Relaxed structures: Pb2TiSnO6

In Pb2TiSnO6, every Pb atom was replaced by Ca, Sr or Ba. Each began in the structure of Pb2TiSnO6, and the atoms and the lattice relaxed within its symmetry.

Sr2TiSnO6 (P4/mmm), unstable to distortion according to a learned potential, relaxed in rVV10:
{"group": "P4/mmm", "cell": {"a": 4.039, "c": 8.04}, "sites": [["O", "2e", 0, 0.5, 0.5], ["O", "2f", 0, 0.5, 0], ["O", "2h", 0.5, 0.5, 0.2409], ["Sn", "1d", 0.5, 0.5, 0.5], ["Sr", "2g", 0, 0, 0.24], ["Ti", "1c", 0.5, 0.5, 0]]}

Ba2TiSnO6 (P4/mmm), unstable to distortion according to a learned potential, relaxed in rVV10:
{"group": "P4/mmm", "cell": {"a": 4.118, "c": 8.196}, "sites": [["Ba", "2g", 0, 0, 0.2422], ["O", "2e", 0, 0.5, 0.5], ["O", "2f", 0, 0.5, 0], ["O", "2h", 0.5, 0.5, 0.2401], ["Sn", "1d", 0.5, 0.5, 0.5], ["Ti", "1c", 0.5, 0.5, 0]]}

Ba2TiSnO6 (P4mm), held on the lattice of Pb2TiSnO6, relaxed in rVV10:
{"group": "P4mm", "cell": {"a": 3.906, "c": 9.489}, "sites": [["Ba", "1a", 0, 0, 0.0621], ["Ba", "1a", 0, 0, 0.5318], ["O", "1b", 0.5, 0.5, 0.0093], ["O", "1b", 0.5, 0.5, 0.4863], ["O", "2c", 0, 0.5, 0.2643], ["O", "2c", 0, 0.5, 0.7384], ["Sn", "1b", 0.5, 0.5, 0.7973], ["Ti", "1b", 0.5, 0.5, 0.2981]]}
